Relaxed structures: SnTe3

In SnTe3, every Te atom was replaced by S or Se. Each began in the structure of SnTe3, and the atoms and the lattice relaxed within its symmetry.

SnTe3 (P4/mmm), relaxed in vdW-DF3-opt1 (Quantum ESPRESSO):
{"group": "P4/mmm", "cell": {"a": 4.458, "c": 6.391}, "sites": [["Sn", "1a", 0, 0, 0], ["Te", "1b", 0, 0, 0.5], ["Te", "1c", 0.5, 0.5, 0], ["Te", "1d", 0.5, 0.5, 0.5]]}

SnTe3 (P4/mmm), relaxed in LAK (VASP):
{"group": "P4/mmm", "cell": {"a": 4.569, "c": 6.603}, "sites": [["Sn", "1a", 0, 0, 0], ["Te", "1b", 0, 0, 0.5], ["Te", "1c", 0.5, 0.5, 0], ["Te", "1d", 0.5, 0.5, 0.5]]}

SnTe3 (P4/mmm), relaxed in HSE06 (our DFT code):
{"group": "P4/mmm", "cell": {"a": 4.467, "c": 6.383}, "sites": [["Sn", "1a", 0, 0, 0], ["Te", "1b", 0, 0, 0.5], ["Te", "1c", 0.5, 0.5, 0], ["Te", "1d", 0.5, 0.5, 0.5]]}

SnS3 (P4/mmm), unstable to distortion according to a learned potential, relaxed in r2SCAN (our DFT code):
{"group": "P4/mmm", "cell": {"a": 3.882, "c": 5.458}, "sites": [["S", "1b", 0, 0, 0.5], ["S", "1c", 0.5, 0.5, 0], ["S", "1d", 0.5, 0.5, 0.5], ["Sn", "1a", 0, 0, 0]]}

SnS3 (P4/mmm), unstable to distortion according to a learned potential, relaxed in PBEsol (VASP):
{"group": "P4/mmm", "cell": {"a": 3.842, "c": 5.397}, "sites": [["S", "1b", 0, 0, 0.5], ["S", "1c", 0.5, 0.5, 0], ["S", "1d", 0.5, 0.5, 0.5], ["Sn", "1a", 0, 0, 0]]}

SnS3 (P4/mmm), unstable to distortion according to a learned potential, relaxed in vdW-DF3-opt1 (Quantum ESPRESSO):
{"group": "P4/mmm", "cell": {"a": 3.879, "c": 5.42}, "sites": [["S", "1b", 0, 0, 0.5], ["S", "1c", 0.5, 0.5, 0], ["S", "1d", 0.5, 0.5, 0.5], ["Sn", "1a", 0, 0, 0]]}

SnS3 (P4/mmm), unstable to distortion according to a learned potential, relaxed in LAK (VASP):
{"group": "P4/mmm", "cell": {"a": 3.975, "c": 5.515}, "sites": [["S", "1b", 0, 0, 0.5], ["S", "1c", 0.5, 0.5, 0], ["S", "1d", 0.5, 0.5, 0.5], ["Sn", "1a", 0, 0, 0]]}

SnS3 (P4/mmm), unstable to distortion according to a learned potential, relaxed in HSE06 (our DFT code):
{"group": "P4/mmm", "cell": {"a": 3.823, "c": 5.531}, "sites": [["S", "1b", 0, 0, 0.5], ["S", "1c", 0.5, 0.5, 0], ["S", "1d", 0.5, 0.5, 0.5], ["Sn", "1a", 0, 0, 0]]}

SnS3 (P4/mmm), unstable to distortion according to a learned potential, relaxed in LDA (CP2K):
{"group": "P4/mmm", "cell": {"a": 3.812, "c": 5.361}, "sites": [["S", "1b", 0, 0, 0.5], ["S", "1c", 0.5, 0.5, 0], ["S", "1d", 0.5, 0.5, 0.5], ["Sn", "1a", 0, 0, 0]]}

SnSe3 (P4/mmm), unstable to distortion according to a learned potential, relaxed in r2SCAN (our DFT code):
{"group": "P4/mmm", "cell": {"a": 4.068, "c": 5.937}, "sites": [["Se", "1b", 0, 0, 0.5], ["Se", "1c", 0.5, 0.5, 0], ["Se", "1d", 0.5, 0.5, 0.5], ["Sn", "1a", 0, 0, 0]]}

SnSe3 (P4/mmm), unstable to distortion according to a learned potential, relaxed in PBEsol (VASP):
{"group": "P4/mmm", "cell": {"a": 4.031, "c": 5.858}, "sites": [["Se", "1b", 0, 0, 0.5], ["Se", "1c", 0.5, 0.5, 0], ["Se", "1d", 0.5, 0.5, 0.5], ["Sn", "1a", 0, 0, 0]]}

SnSe3 (P4/mmm), unstable to distortion according to a learned potential, relaxed in LDA (GPAW):
{"group": "P4/mmm", "cell": {"a": 3.997, "c": 5.805}, "sites": [["Se", "1b", 0, 0, 0.5], ["Se", "1c", 0.5, 0.5, 0], ["Se", "1d", 0.5, 0.5, 0.5], ["Sn", "1a", 0, 0, 0]]}

SnSe3 (P4/mmm), unstable to distortion according to a learned potential, relaxed in vdW-DF3-opt1 (Quantum ESPRESSO):
{"group": "P4/mmm", "cell": {"a": 4.058, "c": 5.9}, "sites": [["Se", "1b", 0, 0, 0.5], ["Se", "1c", 0.5, 0.5, 0], ["Se", "1d", 0.5, 0.5, 0.5], ["Sn", "1a", 0, 0, 0]]}

SnSe3 (P4/mmm), unstable to distortion according to a learned potential, relaxed in LAK (VASP):
{"group": "P4/mmm", "cell": {"a": 4.138, "c": 6.092}, "sites": [["Se", "1b", 0, 0, 0.5], ["Se", "1c", 0.5, 0.5, 0], ["Se", "1d", 0.5, 0.5, 0.5], ["Sn", "1a", 0, 0, 0]]}

SnSe3 (P4/mmm), unstable to distortion according to a learned potential, relaxed in HSE06 (our DFT code):
{"group": "P4/mmm", "cell": {"a": 4.085, "c": 5.769}, "sites": [["Se", "1b", 0, 0, 0.5], ["Se", "1c", 0.5, 0.5, 0], ["Se", "1d", 0.5, 0.5, 0.5], ["Sn", "1a", 0, 0, 0]]}
